Magnetic moments of Er3CoZn10 (Immm)

The starting structure is that of Dy3Zn11 (Immm), with Dy replaced by Er, and the Zn on one of its sites replaced by Co.

Method
VASP relaxed the atoms and the lattice in PBE, with PBE PAW potentials (Co, Zn, Er_3), a 520 eV cutoff, Gaussian smearing of 0.1 eV and 7×7×7 k-points along the computed cell's own vectors. The spins are collinear and spin–orbit coupling is left out, so no moment has an orbital part. An atom's moment is the part within a sphere round it, so the atoms' moments needn't add up to the cell's. In a test, a search of spin orders like the one below ended with antiparallel spins for three in four known antiferromagnets, and with parallel ones for seven in eight ferromagnets.

Computing times, on virtual CPUs of a shared server
Method | k-points | Work | Runs | Total CPU time
PBE (VASP) | 7×7×7 | 1 cell of 14 atoms, relaxed | 6 | 33 h
A total includes any relaxation, mostly from another method's geometry, and further runs for band edges, spin states, other properties or references, whose cells and meshes can differ.

The 4f electrons of Er are frozen in the core, as in Er³⁺, so no computed moment includes theirs. By Hund's rules the free ion has 9 μB, from spin and orbit together, and a crystal's field can lower that. The PBE formation energy is against the pure elements, each relaxed by the same method, and has no fitted corrections. In a test on known compounds, such values lay typically 0.05 eV per atom from measured enthalpies, and over 0.18 in one case of ten. It doesn't show whether the crystal is stable against other compounds.

Structure
The crystal is orthorhombic, Immm (No. 71), with a = 4.352 Å, b = 8.708 Å, c = 12.758 Å. These and the sites are of the conventional cell, and the computed one has 14 atoms.

Element | Site | Position | Spin moment in PBE, without the 4f electrons of Er (μB)
Co | 2d | 0, 1/2, 0 | 0.00
Zn | 4h | 0, 0.1606, 1/2 | 0.00
Zn | 8l | 0, 0.3573, 0.3445 | 0.00
Zn | 8l | 0, 0.2929, 0.1327 | 0.00
Er | 2a | 0, 0, 0 | 0.00
Er | 4i | 0, 0, 0.2900 | 0.00

Results
Net spin moment of the 14-atom cell, without the 4f electrons of Er: PBE gives 0.00 μB
Formation energy: PBE gives −0.297 eV/atom
Volume: PBE gives 17.27 Å³ per atom

In PBE the state given has no atom with a moment of 0.1 μB or more, and no gap or one of under 0.1 eV. Its spins started with sizes of 2.5 μB on Co. The crystal was first relaxed from a start with parallel spins, and two other patterns of signs were then tried at that geometry. The first state is the one given. The nearest other had antiparallel spins that cancel, and lay within 1 meV per atom of Co of it, above or below. So small a difference leaves the true order open. The relaxation kept the symmetry of the atoms and their starting spins. Any distortions of under 0.02 Å were then averaged out.